Relaxed structures: Ta10Ge3Si3

A uniaxial stress strained Ta10Ge3Si3 along [100]. Positive strain is tensile. Indices refer to the conventional cell of the ordered crystal (Fmm2). On the tetragonal axes of the simpler crystal in which Si and Ge aren't told apart, [100] is of the type <110>. The atoms and the rest of the lattice relaxed, so that the only stress is the imposed one.

Ta10Ge3Si3 (Fmm2), relaxed in r2SCAN (VASP):
{"group": "Fmm2", "cell": {"a": 9.303, "b": 11.979, "c": 9.301}, "sites": [["Ge", "4a", 0, 0, 0.3661], ["Ge", "8d", 0.1343, 0, 0], ["Si", "4a", 0, 0, 0.6315], ["Si", "8b", 0.25, 0.25, 0.2514], ["Ta", "8c", 0, 0.152, 0.8333], ["Ta", "8c", 0, 0.1551, 0.1628], ["Ta", "8d", 0.248, 0, 0.7488], ["Ta", "16e", 0.1622, 0.1536, 0.5024]]}

Ta10Ge3Si3 (Fmm2), -1% uniaxial strain along [100], relaxed in r2SCAN (VASP):
{"group": "Fmm2", "cell": {"a": 9.21, "b": 12.02, "c": 9.323}, "sites": [["Ge", "4a", 0, 0, 0.6334], ["Ge", "8d", 0.1346, 0, 0], ["Si", "4a", 0, 0, 0.3688], ["Si", "8b", 0.25, 0.25, 0.2485], ["Ta", "8c", 0, 0.1518, 0.1667], ["Ta", "8c", 0, 0.1549, 0.8374], ["Ta", "8d", 0.248, 0, 0.2512], ["Ta", "16e", 0.1623, 0.1542, 0.4975]]}

Ta10Ge3Si3 (Fmm2), -1% uniaxial strain along [100], relaxed in PBE (Quantum ESPRESSO):
{"group": "Fmm2", "cell": {"a": 9.243, "b": 12.087, "c": 9.359}, "sites": [["Ge", "4a", 0, 0, 0.634], ["Ge", "8d", 0.1353, 0, 0.0001], ["Si", "4a", 0, 0, 0.3682], ["Si", "8b", 0.25, 0.25, 0.2484], ["Ta", "8c", 0, 0.1522, 0.1663], ["Ta", "8c", 0, 0.1554, 0.8378], ["Ta", "8d", 0.2479, 0, 0.2513], ["Ta", "16e", 0.1618, 0.1547, 0.4975]]}

Ta10Ge3Si3 (Fmm2), +1% uniaxial strain along [100], relaxed in r2SCAN (VASP):
{"group": "Fmm2", "cell": {"a": 9.396, "b": 11.941, "c": 9.279}, "sites": [["Ge", "4a", 0, 0, 0.3658], ["Ge", "8d", 0.134, 0, 0.0001], ["Si", "4a", 0, 0, 0.6318], ["Si", "8b", 0.25, 0.25, 0.2514], ["Ta", "8c", 0, 0.1521, 0.8333], ["Ta", "8c", 0, 0.1552, 0.1628], ["Ta", "8d", 0.2479, 0, 0.7488], ["Ta", "16e", 0.1621, 0.153, 0.5024]]}

Ta10Ge3Si3 (Fmm2), +1% uniaxial strain along [100], relaxed in PBE (Quantum ESPRESSO):
{"group": "Fmm2", "cell": {"a": 9.43, "b": 12.006, "c": 9.316}, "sites": [["Ge", "4a", 0, 0, 0.3651], ["Ge", "8d", 0.1347, 0, 0], ["Si", "4a", 0, 0, 0.6325], ["Si", "8b", 0.25, 0.25, 0.2515], ["Ta", "8c", 0, 0.1526, 0.8337], ["Ta", "8c", 0, 0.1558, 0.1622], ["Ta", "8d", 0.2478, 0, 0.7488], ["Ta", "16e", 0.1615, 0.1536, 0.5025]]}

Ta10Ge3Si3 (Fmm2), +2% uniaxial strain along [100], relaxed in r2SCAN (VASP):
{"group": "Fmm2", "cell": {"a": 9.489, "b": 11.906, "c": 9.258}, "sites": [["Ge", "4a", 0, 0, 0.3655], ["Ge", "8d", 0.1338, 0, 0.0001], ["Si", "4a", 0, 0, 0.6321], ["Si", "8b", 0.25, 0.25, 0.2513], ["Ta", "8c", 0, 0.1522, 0.8334], ["Ta", "8c", 0, 0.1553, 0.1628], ["Ta", "8d", 0.2479, 0, 0.7489], ["Ta", "16e", 0.162, 0.1525, 0.5024]]}

Ta10Ge3Si3 (Fmm2), +2% uniaxial strain along [100], relaxed in PBE (Quantum ESPRESSO):
{"group": "Fmm2", "cell": {"a": 9.523, "b": 11.968, "c": 9.295}, "sites": [["Ge", "4a", 0, 0, 0.3647], ["Ge", "8d", 0.1345, 0, 0.0001], ["Si", "4a", 0, 0, 0.6328], ["Si", "8b", 0.25, 0.25, 0.2514], ["Ta", "8c", 0, 0.1526, 0.8338], ["Ta", "8c", 0, 0.1559, 0.1622], ["Ta", "8d", 0.2478, 0, 0.7488], ["Ta", "16e", 0.1614, 0.1531, 0.5024]]}

Ta10Ge3Si3 (Fmm2), +2% uniaxial strain along [100], other dimensions held, relaxed in r2SCAN (VASP):
{"group": "Fmm2", "cell": {"a": 9.489, "b": 11.979, "c": 9.301}, "sites": [["Ge", "4a", 0, 0, 0.3654], ["Ge", "8d", 0.134, 0, 0.0001], ["Si", "4a", 0, 0, 0.632], ["Si", "8b", 0.25, 0.25, 0.2514], ["Ta", "8c", 0, 0.1522, 0.8333], ["Ta", "8c", 0, 0.1554, 0.1628], ["Ta", "8d", 0.2479, 0, 0.7488], ["Ta", "16e", 0.162, 0.1527, 0.5025]]}

Ta10Ge3Si3 (Fmm2), +2% uniaxial strain along [100], other dimensions held, relaxed in PBE (Quantum ESPRESSO):
{"group": "Fmm2", "cell": {"a": 9.523, "b": 12.046, "c": 9.337}, "sites": [["Ge", "4a", 0, 0, 0.3647], ["Ge", "8d", 0.1346, 0, 0.0001], ["Si", "4a", 0, 0, 0.6328], ["Si", "8b", 0.25, 0.25, 0.2515], ["Ta", "8c", 0, 0.1526, 0.8337], ["Ta", "8c", 0, 0.156, 0.1622], ["Ta", "8d", 0.2477, 0, 0.7488], ["Ta", "16e", 0.1614, 0.1533, 0.5025]]}
